Cubic AgYScAl from first principles

This crystal was built from MgYScAl (F-43m) by replacing Mg by Ag.

How was it computed?
Structure relaxed by r2SCAN in our DFT code. Relaxed separately: the hybrid HSE06 (our DFT code).

Computing times, on virtual CPUs of a shared AMD EPYC server
Method | k-points | One run
r2SCAN (our DFT code) | 9×9×9 | 22 s on 1 CPU
OFR2 (VASP) | 9×9×9 | not given
rSCAN (GPAW) | 9×9×9 | not given
HSE06 (our DFT code) | 7×7×7 | 50 s on 2 CPUs
HISS (our DFT code) | 7×7×7 | 52 s on 2 CPUs
One run is the wall time to compute the 4-atom cell from scratch, at fixed geometry with those k-points, plus any analysis of its bands, orbitals and charges, which differs between methods.

The plasma energy is the unscreened one, from the bands' slopes on the Fermi surface, which was sampled on a fine grid of its own, and not on the k-mesh. It is not the plasmon's energy, which is shifted by transitions between bands. Among metals that have been measured, Drude fits to optical data mostly come within 10% of such values for simple and noble metals. They are up to about 40% lower for transition metals and their compounds, and lower still for strongly correlated ones. The product ρλ of resistivity and mean free path follows from the Fermi surface alone, which was sampled on a fine grid of its own, and not on the k-mesh. It assumes one mean free path λ for all electrons, and gives neither ρ nor λ by itself. The smaller it is, the less resistivity a thin film's or wire's surfaces add. As a guide to real films it is rough: among metals that have been measured, fits to resistivity against thickness match it for some, and are larger for most, at times tenfold. HSE06 tends to make a metal's bands too wide and its moments too large, so a GGA is often nearer to measurement.

Where are the atoms?
The crystal is cubic (F-43m). Its primitive cell in extended XYZ format, in Å:
4
Lattice="0 3.5324 3.5324 3.5324 0 3.5324 3.5324 3.5324 0" pbc="T T T"
Ag 5.299 5.299 5.299
Al 1.766 1.766 1.766
Sc 3.532 3.532 3.532
Y 0 0 0

What does the calculation predict?
Method | Formation energy (eV/atom) | Volume per atom (Å³) | Drude plasma energy (mean over directions), in eV | Resistivity times mean free path, ρλ (mean over directions), in 10⁻¹⁶ Ω m²
r2SCAN | −0.382 | 22.04 | 3.19 | 19.6
HSE06 | −0.407 | 22.19 | n/a | n/a

It has no band gap in r2SCAN, and the states at the Fermi level are mainly Sc d and Y d. It has none in HSE06 or HISS either.

What is known of its stability?
At 0 K, PBEsol in our DFT code finds an imaginary vibration in a supercell of 32 atoms, which may only come from too few k-points, though LDA in the program VASP finds no imaginary vibration at the zone centre.